Ca2CrMoO8 (I-4m2)

Ca2CrMoO8 was built from CaCrO4 (I41/amd) by replacing 50% of the Cr by Mo in an ordered pattern.

Method
The geometry is from r2SCAN (VASP, 520 eV cutoff) under symmetry constraints. Single-point runs followed with local-orbital PBEsol+U (SIESTA; U = 3.5 eV on Cr 3d). Values from PBE (VASP) follow a separate relaxation.

Computing times, on virtual CPUs of a shared server
Method | k-points | One run
r2SCAN (VASP) | 5×5×5 | not given
r2SCAN (GPAW) | 5×5×5 | 9.9 min on 8 CPUs
PBE (VASP) | 5×5×5 | not given
PBEsol+U (SIESTA) | 5×5×5 | not given
TPSS (VASP) | 5×5×5 | not given
One run is the wall time to compute the 12-atom cell from scratch, at fixed geometry with those k-points, plus any analysis of its bands, orbitals and charges, which differs between methods.

The properties listed below are for a state without spin. Of similar compositions that were left so, about one in seven turned out to have a magnetic state that lies lower, so the missing moment may come from the set-up.

Structure
The crystal is tetragonal (I-4m2). Its primitive cell in POSCAR format:
Ca2CrMoO8
1.0
3.6589 -3.6589 3.2236
-3.6589 3.6589 3.2236
-3.6589 -3.6589 -3.2236
O Ca Mo Cr
8 2 1 1
Direct
0.225 0.9053 0.3197
0.6722 0.8601 0.1879
0.6722 0.4843 0.8121
0.5856 0.9053 0.6803
0.0947 0.4144 0.3197
0.5157 0.3278 0.1879
0.1399 0.3278 0.8121
0.0947 0.775 0.6803
0.75 0.25 0.5
0 0 0
0.5 0.5 0
0.25 0.75 0.5

Ca has 8 O at 2.34 to 2.58 Å; Cr has 4 O at 1.66 Å; Mo has 4 O at 1.77 Å.

Stability
At 0 K, the machine-learned potential MACE-MPA-0 finds no imaginary vibration at the zone centre.

Properties
Property | r2SCAN | PBE | PBEsol+U
Band gap (eV) | 2.88 | 2.69 | 2.81
Formation energy (eV/atom) | −2.610 | −2.489 | n/a
Volume per atom (Å³) | 14.39 | 14.79 | n/a
Harmonic-mean electron mass (m_e) | 2.075 | 1.923 | 1.627
Harmonic-mean hole mass (m_e) | n/a | n/a | 7.47

In r2SCAN the gap is direct; the valence edge is mainly O p; the conduction edge is mainly Cr d.